Relaxed structures: ScHfN2

In ScHfN2, one Hf atom in 8 was replaced by V, Zr or Pb. All runs used one cell of 32 atoms, in which the atoms and the lattice relaxed.

V substituting for Hf in ScHfN2 (P4/mmm), 1 in 8, spin-polarized, relaxed in r2SCAN:
{"group": "I4/mmm", "cell": {"a": 8.991, "c": 8.958}, "sites": [["Hf", "2b", 0, 0, 0.5], ["Hf", "4c", 0, 0.5, 0], ["Hf", "8h", 0.2488, 0.2488, 0], ["N", "4d", 0, 0.5, 0.25], ["N", "4e", 0, 0, 0.2532], ["N", "8f", 0.25, 0.25, 0.25], ["N", "8i", 0, 0.2506, 0], ["N", "8j", 0, 0.2516, 0.5], ["Sc", "16n", 0, 0.2475, 0.248], ["V", "2a", 0, 0, 0]]}

V substituting for Hf in ScHfN2 (P4/mmm), 1 in 8, spin-polarized, relaxed in PBEsol:
{"group": "I4/mmm", "cell": {"a": 8.923, "c": 8.889}, "sites": [["Hf", "2b", 0, 0, 0.5], ["Hf", "4c", 0, 0.5, 0], ["Hf", "8h", 0.2479, 0.2479, 0], ["N", "4d", 0, 0.5, 0.25], ["N", "4e", 0, 0, 0.2505], ["N", "8f", 0.25, 0.25, 0.25], ["N", "8i", 0, 0.2484, 0], ["N", "8j", 0, 0.251, 0.5], ["Sc", "16n", 0, 0.2471, 0.2477], ["V", "2a", 0, 0, 0]]}

V substituting for Hf in ScHfN2 (P4/mmm), 1 in 8, spin-polarized, relaxed in HSE06:
{"group": "I4/mmm", "cell": {"a": 8.981, "c": 8.951}, "sites": [["Hf", "2b", 0, 0, 0.5], ["Hf", "4c", 0, 0.5, 0], ["Hf", "8h", 0.2495, 0.2495, 0], ["N", "4d", 0, 0.5, 0.25], ["N", "4e", 0, 0, 0.2539], ["N", "8f", 0.25, 0.25, 0.25], ["N", "8i", 0, 0.2513, 0], ["N", "8j", 0, 0.2522, 0.5], ["Sc", "16n", 0, 0.2474, 0.2478], ["V", "2a", 0, 0, 0]]}

Zr substituting for Hf in ScHfN2 (P4/mmm), 1 in 8, relaxed in r2SCAN:
{"group": "I4/mmm", "cell": {"a": 9.03, "c": 8.991}, "sites": [["Hf", "2b", 0, 0, 0.5], ["Hf", "4c", 0, 0.5, 0], ["Hf", "8h", 0.2494, 0.2494, 0], ["N", "4d", 0, 0.5, 0.25], ["N", "4e", 0, 0, 0.2534], ["N", "8f", 0.25, 0.25, 0.25], ["N", "8i", 0, 0.2533, 0], ["N", "8j", 0, 0.2504, 0.5], ["Sc", "16n", 0, 0.2495, 0.2497], ["Zr", "2a", 0, 0, 0]]}

Zr substituting for Hf in ScHfN2 (P4/mmm), 1 in 8, relaxed in PBEsol:
{"group": "I4/mmm", "cell": {"a": 8.974, "c": 8.936}, "sites": [["Hf", "2b", 0, 0, 0.5], ["Hf", "4c", 0, 0.5, 0], ["Hf", "8h", 0.2496, 0.2496, 0], ["N", "4d", 0, 0.5, 0.25], ["N", "4e", 0, 0, 0.2527], ["N", "8f", 0.25, 0.25, 0.25], ["N", "8i", 0, 0.2526, 0], ["N", "8j", 0, 0.2502, 0.5], ["Sc", "16n", 0, 0.2496, 0.2497], ["Zr", "2a", 0, 0, 0]]}

Zr substituting for Hf in ScHfN2 (P4/mmm), 1 in 8, relaxed in HSE06:
{"group": "I4/mmm", "cell": {"a": 9.012, "c": 8.977}, "sites": [["Hf", "2b", 0, 0, 0.5], ["Hf", "4c", 0, 0.5, 0], ["Hf", "8h", 0.2493, 0.2493, 0], ["N", "4d", 0, 0.5, 0.25], ["N", "4e", 0, 0, 0.2529], ["N", "8f", 0.25, 0.25, 0.25], ["N", "8i", 0, 0.2529, 0], ["N", "8j", 0, 0.2504, 0.5], ["Sc", "16n", 0, 0.2494, 0.2496], ["Zr", "2a", 0, 0, 0]]}

Pb substituting for Hf in ScHfN2 (P4/mmm), 1 in 8, relaxed in r2SCAN:
{"group": "I4/mmm", "cell": {"a": 9.126, "c": 9.089}, "sites": [["Hf", "2b", 0, 0, 0.5], ["Hf", "4c", 0, 0.5, 0], ["Hf", "8h", 0.2467, 0.2467, 0.5], ["N", "4d", 0, 0.5, 0.25], ["N", "4e", 0, 0, 0.2688], ["N", "8f", 0.25, 0.25, 0.25], ["N", "8i", 0, 0.267, 0], ["N", "8j", 0, 0.2524, 0.5], ["Pb", "2a", 0, 0, 0], ["Sc", "16n", 0, 0.2507, 0.25]]}

Pb substituting for Hf in ScHfN2 (P4/mmm), 1 in 8, relaxed in PBEsol:
{"group": "I4/mmm", "cell": {"a": 9.066, "c": 9.032}, "sites": [["Hf", "2b", 0, 0, 0.5], ["Hf", "4c", 0, 0.5, 0], ["Hf", "8h", 0.2469, 0.2469, 0.5], ["N", "4d", 0, 0.5, 0.25], ["N", "4e", 0, 0, 0.2678], ["N", "8f", 0.25, 0.25, 0.25], ["N", "8i", 0, 0.266, 0], ["N", "8j", 0, 0.252, 0.5], ["Pb", "2a", 0, 0, 0], ["Sc", "16n", 0, 0.2509, 0.2503]]}

Pb substituting for Hf in ScHfN2 (P4/mmm), 1 in 8, relaxed in HSE06:
{"group": "I4/mmm", "cell": {"a": 9.112, "c": 9.078}, "sites": [["Hf", "2b", 0, 0, 0.5], ["Hf", "4c", 0, 0.5, 0], ["Hf", "8h", 0.2466, 0.2466, 0.5], ["N", "4d", 0, 0.5, 0.25], ["N", "4e", 0, 0, 0.2685], ["N", "8f", 0.25, 0.25, 0.25], ["N", "8i", 0, 0.2668, 0], ["N", "8j", 0, 0.2528, 0.5], ["Pb", "2a", 0, 0, 0], ["Sc", "16n", 0, 0.2505, 0.2499]]}
